Crystal record: MoNiSi2 (P21)

This crystal was derived from RuNiSi2 (P21; itself made from NiSi by substitution) by replacing Ru by Mo.

Structure relaxed by PBEsol in the program VASP. Relaxed separately: the machine-learned potential PET-OMat-S.

Computing times, on virtual CPUs of a shared server
Method | k-points | One run
PBEsol (VASP) | 8×8×8 | 3.8 min on 1 CPU
r2SCAN (VASP) | 8×8×8 | 3.1 min on 8 CPUs
PET-OMat-S | n/a | under 1 s on 1 CPU
One run is the wall time to compute the 8-atom cell from scratch, at fixed geometry with those k-points, plus any analysis of its bands, orbitals and charges, which differs between methods.

The density of states is a broadened average over interpolated bands, and can be 20% or more from the value at the Fermi level itself. The properties listed below are for a state with no moment on Ni.

The crystal is monoclinic (P21). Its primitive cell in extended XYZ format, in Å:
8
Lattice="-0.0007 0 4.7203 0 -4.6154 0 4.7068 0 -0.0029" pbc="T T T"
Si 3.166 -0.713 4.335
Si 0.597 -1.581 2.819
Si 1.54 -3.021 0.382
Si 4.109 -3.889 1.899
Ni 4.049 -2.95 4.227
Ni 0.657 -0.642 0.49
Mo 1.767 -3.986 2.844
Mo 2.939 -1.678 1.873

Property | PBEsol | PET-OMat-S
Formation energy (eV/atom) | −0.453 | −0.355
Volume per atom (Å³) | 12.82 | 13.16
Bulk modulus (GPa) | n/a | 181
Density of states at E_F (states/eV per atom) | 0.40 | n/a

It has no band gap in PBEsol, and the states at the Fermi level are mainly Mo d and Ni d.

At 0 K, PET-OMat-S finds no imaginary vibration in a supercell of 64 atoms.